Relaxed structures: CoCu2

Films of CoCu2 with (100) faces were cut to different thicknesses. Each has the bulk's composition, and bare surfaces. Indices refer to the conventional cell of the ordered crystal (C2/m). On the cubic axes of the simpler crystal in which Co and Cu aren't told apart, (100) is of the type {111}. The in-plane lattice was held at the bulk's, and all atoms relaxed.

CoCu2 (C2/m), spin-polarized, relaxed in PBEsol:
{"group": "C2/m", "cell": {"a": 12.979, "b": 2.47, "c": 4.368, "beta": 109.38}, "sites": [["Co", "4i", 0.1714, 0, 0.9955], ["Cu", "2b", 0, 0.5, 0], ["Cu", "2c", 0, 0, 0.5], ["Cu", "4i", 0.1659, 0.5, 0.4918]]}

The (100) surface of CoCu2 (C2/m), 6.1 Å film, spin-polarized, relaxed in PBEsol:
6
Lattice="2.4705 0 0 0 4.3678 0 0 0 17.1973" pbc="T T F"
Cu 0 3.596 6.517
Co 1.235 1.412 6.59
Cu 0 2.153 8.599
Cu 1.235 4.337 8.599
Co 1.235 2.893 10.607
Cu 0 0.71 10.68

The (100) surface of CoCu2 (C2/m), 12.2 Å film, spin-polarized, relaxed in PBEsol:
12
Lattice="2.4705 0 0 0 4.3678 0 0 0 23.3198" pbc="T T F"
Cu 0 3.586 6.519
Co 1.235 1.406 6.595
Cu 0 2.155 8.611
Cu 1.235 4.324 8.593
Cu 0 0.718 10.63
Co 1.235 2.912 10.697
Co 0 3.546 12.623
Cu 1.235 1.372 12.69
Cu 0 2.135 14.727
Cu 1.235 4.303 14.709
Co 0 0.685 16.724
Cu 1.235 2.872 16.801

The (100) surface of CoCu2 (C2/m), 18.4 Å film, spin-polarized, relaxed in PBEsol:
18
Lattice="2.4705 0 0 0 4.3678 0 0 0 29.4424" pbc="T T F"
Cu 0 3.585 6.521
Co 1.235 1.405 6.598
Cu 0 2.155 8.614
Cu 1.235 4.323 8.595
Cu 0 0.715 10.632
Co 1.235 2.912 10.702
Co 0 3.547 12.628
Cu 1.235 1.369 12.69
Cu 0 2.122 14.721
Cu 1.235 4.305 14.721
Co 0 0.696 16.815
Cu 1.235 2.874 16.753
Co 1.235 1.332 18.74
Cu 0 3.528 18.811
Cu 0 2.088 20.828
Cu 1.235 4.288 20.847
Co 1.235 2.838 22.844
Cu 0 0.658 22.921
